Tetragonal BaCuV2F11 from first principles

The starting structure is that of LiBaZr2F11 (I4/m), with Zr replaced by V, and Li replaced by Cu.

VASP relaxed the atoms and the lattice in PBE+U, with PBE PAW potentials (F, V_pv, Cu, Ba_sv_GW), a 520 eV cutoff, Gaussian smearing of 0.05 eV, U = 3.25 eV on V d and 4×4×4 k-points along the computed cell's own vectors. r2SCAN was run once at that geometry, with no U, from the same starting spins. The spins are collinear and spin–orbit coupling is left out, so no moment has an orbital part. An atom's moment is the part within a sphere round it, so the atoms' moments needn't add up to the cell's. In a test, such moments on V to Ni lay typically 0.2 to 0.4 μB from measured ordered moments. In a test, a search of spin orders like the one below ended with antiparallel spins for three in four known antiferromagnets, and with parallel ones for seven in eight ferromagnets.

Computing times, on virtual CPUs of a shared server
Method | k-points | Work | Runs | Total CPU time
PBE+U (VASP) | 4×4×4 | 1 cell of 30 atoms, relaxed | 7 | 81 h
r2SCAN (VASP) | 4×4×4 | 1 cell of 30 atoms, fixed geometry | 1 | 23 h
A total includes any relaxation, mostly from another method's geometry, and further runs for band edges, spin states, other properties or references, whose cells and meshes can differ.

In a metal, r2SCAN tends to overstate moments. The PBE+U formation energy is against the pure elements, each relaxed by the same method but with no U on V. It includes the fitted corrections of Wang et al. (2021) that the Materials Project uses: −0.462 eV for each F and −1.700 eV for each V. In a test on known compounds, such values lay typically 0.05 eV per atom from measured enthalpies, and over 0.18 in one case of ten. It doesn't show whether the crystal is stable against other compounds.

The crystal is tetragonal, I4/m (No. 87), with a = 8.088 Å, c = 11.216 Å. These and the sites are of the conventional cell, and the computed one has 30 atoms.

Element | Site | Position | Spin moment in PBE+U (μB) | Spin moment in r2SCAN (μB)
F | 16i | 0.2058, 0.0754, 0.3978 | −0.02 | −0.02
F | 8h | 0.1401, 0.1786, 0 | 0.00 | 0.00
F | 16i | 0.3302, 0.1286, 0.1604 | −0.04 | 0.00
F | 4c | 0, 1/2, 0 | 0.00 | 0.00
V | 8h | 0.3730, 0.2223, 0 | 1.28 | 1.27
Cu | 4d | 0, 1/2, 1/4 | −0.39 | 0.42
Ba | 4e | 0, 0, 0.1883 | 0.00 | 0.00

Net spin moment of the 30-atom cell: PBE+U gives 4.00 μB, r2SCAN gives 6.02 μB
Formation energy: PBE+U gives −2.968 eV/atom
Volume: PBE+U gives 12.23 Å³ per atom

In PBE+U the state given has antiparallel spins that don't cancel, and no gap or one of under 0.1 eV. Its spins started with sizes of 3 μB on V and 1 μB on Cu. The crystal was first relaxed from a start with parallel spins, and two other patterns of signs were then tried at that geometry. The first state is the one given. The nearest other had antiparallel spins that don't cancel, with a net moment of 2.00 μB for this cell, and lay 8 meV per atom of Cu or V above it. So small a difference leaves the true order open. The relaxation kept the symmetry of the atoms and their starting spins. Any distortions of under 0.02 Å were then averaged out. r2SCAN reached another spin state than PBE+U did.